Relaxed structures: GeSi2N4

One point defect at a time was put into GeSi2N4: Ge-on-Si antisite; H interstitial. The perfect cell has 28 atoms. Its lattice was held, and the atoms relaxed.

A neutral Ge-on-Si antisite in GeSi2N4 (I-42d), 28-atom cell, relaxed in PBE (GPAW):
28
Lattice="0 6.6063 0 6.6063 0 0 0 0 -6.699" pbc="T T T"
Ge 6.599 6.574 -6.692
N 5.096 3.068 -6.084
N 1.515 3.586 -6.011
Si 4.103 1.637 -5.855
Si 2.54 4.984 -5.848
N 5.099 0.223 -5.619
N 1.522 6.396 -5.629
Ge 6.596 3.316 -4.991
N 3.078 1.785 -4.431
N 3.548 4.84 -4.426
Si 1.652 0.789 -4.187
Si 4.955 5.841 -4.187
N 0.226 1.785 -3.943
N 6.361 4.84 -3.948
Ge 3.314 3.316 -3.383
N 4.81 0.223 -2.755
N 1.782 6.396 -2.744
Si 5.807 1.637 -2.519
Si 0.763 4.984 -2.525
N 1.788 3.586 -2.363
N 4.813 3.068 -2.29
Ge 3.311 6.574 -1.682
N 0.156 1.467 -1.073
N 6.376 5.062 -1.072
Ge 1.652 2.538 -0.837
Si 4.955 4.053 -0.837
N 3.147 1.467 -0.602
N 3.534 5.062 -0.602

A neutral H interstitial in GeSi2N4 (I-42d), 28-atom cell, relaxed in PBE (GPAW):
29
Lattice="0 6.6063 0 6.6063 0 0 0 0 -6.699" pbc="T T T"
Ge 6.492 6.571 -6.675
H 2.158 0.454 -6.263
N 5.054 3.042 -6.07
N 1.508 3.53 -6.074
Si 4.028 1.654 -5.807
Si 2.612 4.866 -5.816
N 4.909 0.189 -5.606
N 1.721 6.388 -5.579
Ge 6.588 3.285 -5.015
N 3.025 1.799 -4.373
N 3.547 4.758 -4.357
Si 4.918 5.822 -4.165
Si 1.657 0.767 -4.087
N 0.202 1.736 -3.962
N 6.39 4.855 -3.997
Ge 3.276 3.279 -3.294
N 4.809 0.212 -2.722
N 1.761 6.345 -2.692
Si 5.822 1.632 -2.504
Si 0.729 4.93 -2.505
N 4.788 3.013 -2.263
N 1.745 3.527 -2.274
Ge 3.306 6.566 -1.656
N 0.19 1.547 -1.07
N 6.325 5.013 -1.096
Si 1.586 2.552 -0.839
Si 4.944 4.009 -0.839
N 2.994 1.488 -0.558
N 3.526 5.026 -0.602
